Relaxed structures: FePt2Cu

In FePt2Cu, one Fe atom in 8 was replaced by Mn, Ni or Ru. All runs used one cell of 32 atoms, in which the atoms and the lattice relaxed.

FePt2Cu (Pmmm), spin-polarized, relaxed in PBEsol:
{"group": "Pmmm", "cell": {"a": 3.562, "b": 3.869, "c": 3.89}, "sites": [["Cu", "1g", 0, 0.5, 0.5], ["Fe", "1a", 0, 0, 0], ["Pt", "1d", 0.5, 0, 0.5], ["Pt", "1f", 0.5, 0.5, 0]]}

FePt2Cu (Pmmm), spin-polarized, relaxed in r2SCAN:
{"group": "Pmmm", "cell": {"a": 3.547, "b": 3.923, "c": 3.949}, "sites": [["Cu", "1g", 0, 0.5, 0.5], ["Fe", "1a", 0, 0, 0], ["Pt", "1d", 0.5, 0, 0.5], ["Pt", "1f", 0.5, 0.5, 0]]}

Mn substituting for Fe in FePt2Cu (Pmmm), 1 in 8, spin-polarized, relaxed in PBEsol:
{"group": "Fmmm", "cell": {"a": 7.785, "b": 14.27, "c": 15.486}, "sites": [["Cu", "16j", 0.25, 0.25, 0.1254], ["Cu", "16n", 0.2494, 0, 0.3751], ["Fe", "4b", 0, 0, 0.5], ["Fe", "8c", 0, 0.25, 0.25], ["Fe", "8h", 0, 0.2486, 0], ["Fe", "8i", 0, 0, 0.25], ["Mn", "4a", 0, 0, 0], ["Pt", "16k", 0.25, 0.1246, 0.25], ["Pt", "16m", 0, 0.125, 0.375], ["Pt", "16m", 0, 0.1256, 0.1255], ["Pt", "16o", 0.2492, 0.1261, 0.5]]}

Mn substituting for Fe in FePt2Cu (Pmmm), 1 in 8, spin-polarized, relaxed in r2SCAN:
{"group": "Fmmm", "cell": {"a": 7.902, "b": 14.228, "c": 15.692}, "sites": [["Cu", "16j", 0.25, 0.25, 0.1259], ["Cu", "16n", 0.25, 0, 0.3757], ["Fe", "4b", 0, 0, 0.5], ["Fe", "8c", 0, 0.25, 0.25], ["Fe", "8h", 0, 0.2484, 0], ["Fe", "8i", 0, 0, 0.2497], ["Mn", "4a", 0, 0, 0], ["Pt", "16k", 0.25, 0.1243, 0.25], ["Pt", "16m", 0, 0.1248, 0.3749], ["Pt", "16m", 0, 0.1263, 0.1257], ["Pt", "16o", 0.248, 0.1272, 0.5]]}

Ni substituting for Fe in FePt2Cu (Pmmm), 1 in 8, spin-polarized, relaxed in PBEsol:
{"group": "Fmmm", "cell": {"a": 7.763, "b": 14.236, "c": 15.461}, "sites": [["Cu", "16j", 0.25, 0.25, 0.125], ["Cu", "16n", 0.2478, 0, 0.1245], ["Fe", "4b", 0, 0, 0.5], ["Fe", "8c", 0, 0.25, 0.25], ["Fe", "8h", 0, 0.2483, 0.5], ["Fe", "8i", 0, 0, 0.2492], ["Ni", "4a", 0, 0, 0], ["Pt", "16k", 0.25, 0.1246, 0.25], ["Pt", "16m", 0, 0.1241, 0.3748], ["Pt", "16m", 0, 0.126, 0.1247], ["Pt", "16o", 0.2495, 0.125, 0]]}

Ni substituting for Fe in FePt2Cu (Pmmm), 1 in 8, spin-polarized, relaxed in r2SCAN (doubtful):
{"group": "Fmmm", "cell": {"a": 7.882, "b": 14.185, "c": 15.666}, "sites": [["Cu", "16j", 0.25, 0.25, 0.1251], ["Cu", "16n", 0.2478, 0, 0.1243], ["Fe", "4b", 0, 0, 0.5], ["Fe", "8c", 0, 0.25, 0.25], ["Fe", "8h", 0, 0.2481, 0.5], ["Fe", "8i", 0, 0, 0.2488], ["Ni", "4a", 0, 0, 0], ["Pt", "16k", 0.25, 0.1247, 0.25], ["Pt", "16m", 0, 0.124, 0.3744], ["Pt", "16m", 0, 0.1258, 0.1241], ["Pt", "16o", 0.2493, 0.1253, 0.5]]}

Ru substituting for Fe in FePt2Cu (Pmmm), 1 in 8, spin-polarized, relaxed in PBEsol:
{"group": "Fmmm", "cell": {"a": 7.755, "b": 14.382, "c": 15.453}, "sites": [["Cu", "16j", 0.25, 0.25, 0.1258], ["Cu", "16n", 0.2478, 0, 0.1242], ["Fe", "4b", 0, 0, 0.5], ["Fe", "8c", 0, 0.25, 0.25], ["Fe", "8h", 0, 0.2492, 0.5], ["Fe", "8i", 0, 0, 0.25], ["Pt", "16k", 0.25, 0.1247, 0.25], ["Pt", "16m", 0, 0.1243, 0.3748], ["Pt", "16m", 0, 0.1274, 0.1256], ["Pt", "16o", 0.2483, 0.1267, 0.5], ["Ru", "4a", 0, 0, 0]]}

Ru substituting for Fe in FePt2Cu (Pmmm), 1 in 8, spin-polarized, relaxed in r2SCAN (doubtful):
{"group": "Fmmm", "cell": {"a": 7.873, "b": 14.296, "c": 15.707}, "sites": [["Cu", "16j", 0.25, 0.25, 0.1258], ["Cu", "16n", 0.2483, 0, 0.124], ["Fe", "4b", 0, 0, 0.5], ["Fe", "8c", 0, 0.25, 0.25], ["Fe", "8h", 0, 0.2493, 0.5], ["Fe", "8i", 0, 0, 0.2501], ["Pt", "16k", 0.25, 0.1243, 0.25], ["Pt", "16m", 0, 0.1243, 0.3747], ["Pt", "16m", 0, 0.1274, 0.1262], ["Pt", "16o", 0.2479, 0.1269, 0.5], ["Ru", "4a", 0, 0, 0]]}
